Orthorhombic Nb4Zn3Ga6Si3 from first principles

The starting structure is that of Nb2Ga3Al3 (P-4m2), with Al replaced by equal parts of Zn and Si in one ordered arrangement.

We optimised the atoms and lattice with plane-wave PBEsol in VASP, keeping the symmetry. For comparison we relaxed it with the machine-learned potential PET-OMat-S.

Computing times, on virtual CPUs of a shared server
Method | k-points | One run
PBEsol (VASP) | 9×4×4 | 3.2 min on 6 CPUs
PET-OMat-S | n/a | under 1 s on 1 CPU
One run is the wall time to compute the 16-atom cell from scratch, at fixed geometry with those k-points, plus any analysis of its bands, orbitals and charges, which differs between methods.

The density of states is a broadened average over interpolated bands, and can be 20% or more from the value at the Fermi level itself.

data_Nb4Zn3Ga6Si3
_symmetry_space_group_name_H-M 'Pmm2'
_symmetry_Int_Tables_number 25
_cell_length_a 3.688
_cell_length_b 7.396
_cell_length_c 8.74
_cell_angle_alpha 90
_cell_angle_beta 90
_cell_angle_gamma 90
loop_
_atom_site_label
_atom_site_fract_x
_atom_site_fract_y
_atom_site_fract_z
Si1 0 0.2489 0.7748
Si2 0.5 0.5 0.2365
Zn1 0.5 0 0.2321
Zn2 0.5 0.2498 0.0009
Ga1 0 0 0.4898
Ga2 0 0 0.008
Ga3 0.5 0.2495 0.4965
Ga4 0 0.5 0.5019
Ga5 0 0.5 0.9973
Nb1 0 0.2631 0.2525
Nb2 0.5 0 0.7419
Nb3 0.5 0.5 0.7431

At 0 K, PET-OMat-S finds no imaginary vibration in a supercell of 32 atoms.

Formation energy (eV/atom): PBEsol gives −0.317, PET-OMat-S gives −0.243
Volume per atom (Å³): PBEsol gives 14.90, PET-OMat-S gives 15.54
Bulk modulus (GPa): PET-OMat-S gives 124
Density of states within 0.4 eV of E_F (states/eV per atom): PBEsol gives 0.28

It has no band gap in PBEsol, and the states at the Fermi level are mainly Nb d. Local-orbital PBE in the program CP2K has no result, as it failed a test of convergence.